Relaxed structures: FeNiB2

Biaxial strain was applied to FeNiB2 in the (100) plane. Positive strain is tensile. The atoms and the rest of the lattice relaxed, so that the only stress is the imposed one.

FeNiB2 (I-4m2), +1.2% biaxial strain in the (100) plane, spin-polarized, relaxed in PBE (VASP):
{"group": "Imm2", "cell": {"a": 2.918, "b": 2.99, "c": 14.902}, "sites": [["B", "2a", 0, 0, 0.3379], ["B", "2a", 0, 0, 0.6617], ["B", "2b", 0, 0.5, 0.5919], ["B", "2b", 0, 0.5, 0.9082], ["Fe", "2a", 0, 0, 0.1941], ["Fe", "2a", 0, 0, 0.8057], ["Ni", "2b", 0, 0.5, 0.0517], ["Ni", "2b", 0, 0.5, 0.4487]]}

FeNiB2 (I-4m2), +2.4% biaxial strain in the (100) plane, spin-polarized, relaxed in PBE (VASP):
{"group": "Imm2", "cell": {"a": 2.884, "b": 3.025, "c": 15.079}, "sites": [["B", "2a", 0, 0, 0.3379], ["B", "2a", 0, 0, 0.6613], ["B", "2b", 0, 0.5, 0.5921], ["B", "2b", 0, 0.5, 0.9083], ["Fe", "2a", 0, 0, 0.1941], ["Fe", "2a", 0, 0, 0.8055], ["Ni", "2b", 0, 0.5, 0.0519], ["Ni", "2b", 0, 0.5, 0.4488]]}

FeNiB2 (I-4m2), +3.6% biaxial strain in the (100) plane, spin-polarized, relaxed in PBE (VASP):
{"group": "Imm2", "cell": {"a": 2.852, "b": 3.061, "c": 15.255}, "sites": [["B", "2a", 0, 0, 0.5923], ["B", "2a", 0, 0, 0.9084], ["B", "2b", 0, 0.5, 0.3377], ["B", "2b", 0, 0.5, 0.661], ["Fe", "2b", 0, 0.5, 0.1942], ["Fe", "2b", 0, 0.5, 0.8054], ["Ni", "2a", 0, 0, 0.0521], ["Ni", "2a", 0, 0, 0.4489]]}

FeNiB2 (I-4m2), +3.6% biaxial strain in the (100) plane, other dimensions held, spin-polarized, relaxed in PBE (VASP):
{"group": "Imm2", "cell": {"a": 2.954, "b": 3.061, "c": 15.255}, "sites": [["B", "2a", 0, 0, 0.5926], ["B", "2a", 0, 0, 0.9077], ["B", "2b", 0, 0.5, 0.3391], ["B", "2b", 0, 0.5, 0.6604], ["Fe", "2b", 0, 0.5, 0.1941], ["Fe", "2b", 0, 0.5, 0.8056], ["Ni", "2a", 0, 0, 0.0522], ["Ni", "2a", 0, 0, 0.4484]]}
